Relaxed structures: Ga3AlN4

Biaxial strain was applied to Ga3AlN4 in the (001) plane. Positive strain is tensile. Indices refer to the conventional cell of the ordered crystal (Pm). On the hexagonal axes of the simpler crystal in which Al and Ga aren't told apart, (001) is of the type {10-10}. The atoms and the rest of the lattice relaxed, so that the only stress is the imposed one.

Ga3AlN4 (Pm), -1% biaxial strain in the (001) plane, relaxed in PBEsol (VASP):
{"group": "Pm", "cell": {"a": 5.09, "b": 3.133, "c": 5.511, "beta": 90.03}, "sites": [["Al", "1b", 0.5097, 0.5, 0.6604], ["Ga", "1a", 0.0082, 0, 0.8254], ["Ga", "1a", 0.509, 0, 0.159], ["Ga", "1b", 0.0083, 0.5, 0.3287], ["N", "1a", 0.1282, 0, 0.1579], ["N", "1a", 0.6254, 0, 0.8214], ["N", "1b", 0.1388, 0.5, 0.659], ["N", "1b", 0.6273, 0.5, 0.3349]]}

Ga3AlN4 (Pm), +1% biaxial strain in the (001) plane, relaxed in PBEsol (VASP):
{"group": "Pm", "cell": {"a": 5.193, "b": 3.196, "c": 5.442, "beta": 90.05}, "sites": [["Al", "1b", 0.5085, 0.5, 0.661], ["Ga", "1a", 0.0069, 0, 0.8244], ["Ga", "1a", 0.5075, 0, 0.1601], ["Ga", "1b", 0.0069, 0.5, 0.3278], ["N", "1a", 0.1294, 0, 0.1613], ["N", "1a", 0.6267, 0, 0.8181], ["N", "1b", 0.1402, 0.5, 0.6622], ["N", "1b", 0.6288, 0.5, 0.3318]]}

Ga3AlN4 (Pm), +2% biaxial strain in the (001) plane, relaxed in PBEsol (VASP):
{"group": "Pm", "cell": {"a": 5.245, "b": 3.228, "c": 5.409, "beta": 90.06}, "sites": [["Al", "1b", 0.508, 0.5, 0.6614], ["Ga", "1a", 0.0065, 0, 0.824], ["Ga", "1a", 0.5069, 0, 0.1606], ["Ga", "1b", 0.0064, 0.5, 0.3273], ["N", "1a", 0.1299, 0, 0.1629], ["N", "1a", 0.6271, 0, 0.8166], ["N", "1b", 0.1408, 0.5, 0.6637], ["N", "1b", 0.6294, 0.5, 0.3303]]}

Ga3AlN4 (Pm), +2% biaxial strain in the (001) plane, other dimensions held, relaxed in PBEsol (VASP):
{"group": "Pm", "cell": {"a": 5.245, "b": 3.228, "c": 5.475, "beta": 90.04}, "sites": [["Al", "1b", 0.5083, 0.5, 0.661], ["Ga", "1a", 0.007, 0, 0.8244], ["Ga", "1a", 0.5074, 0, 0.1602], ["Ga", "1b", 0.0069, 0.5, 0.3277], ["N", "1a", 0.1295, 0, 0.1616], ["N", "1a", 0.6267, 0, 0.8178], ["N", "1b", 0.1402, 0.5, 0.6625], ["N", "1b", 0.6289, 0.5, 0.3315]]}
